In4NPSb2 (R3m)

This crystal was modelled from Ga4NPSb2 (R3m; itself made from GaP by substitution) by replacing Ga by In.

Method
Structure relaxed by PBEsol in the program VASP. Relaxed separately: the machine-learned potential PET-OMat-S.

Computing times, on virtual CPUs of a shared server
Method | k-points | One run
PBEsol (VASP) | 10×10×10 | 3.3 min on 6 CPUs
PET-OMat-S | n/a | under 1 s on 1 CPU
One run is the wall time to compute the 8-atom cell from scratch, at fixed geometry with those k-points, plus any analysis of its bands, orbitals and charges, which differs between methods.

A machine-learned potential finds that this structure, once disturbed, distorts and gains at least 45 meV per atom. The density of states is a broadened average over interpolated bands, and can be 20% or more from the value at the Fermi level itself. The formation energy's elemental references include orthorhombic P.

Structure
The crystal is trigonal, R3m (No. 160, hexagonal axes), with a = 4.196 Å, c = 42.425 Å. Its sites are N 3a (0, 0, 0.5664); P 3a (0, 0, 0.3046); In 3a (0, 0, 0.9902), 3a (0, 0, 0.7533), 3a (0, 0, 0.5162), 3a (0, 0, 0.2437); Sb 3a (0, 0, 0.0570), 3a (0, 0, 0.8186).

Stability
At 0 K, PET-OMat-S finds a vibration that is very soft or unstable. In PBEsol it is unstable against its elements.

Properties
Formation energy (eV/atom): PBEsol gives 0.144, PET-OMat-S gives 0.128
Volume per atom (Å³): PBEsol gives 26.95, PET-OMat-S gives 28.30
Bulk modulus (GPa): PET-OMat-S gives 45
Density of states at E_F (states/eV per atom): PBEsol gives 0.20

It has no band gap in PBEsol.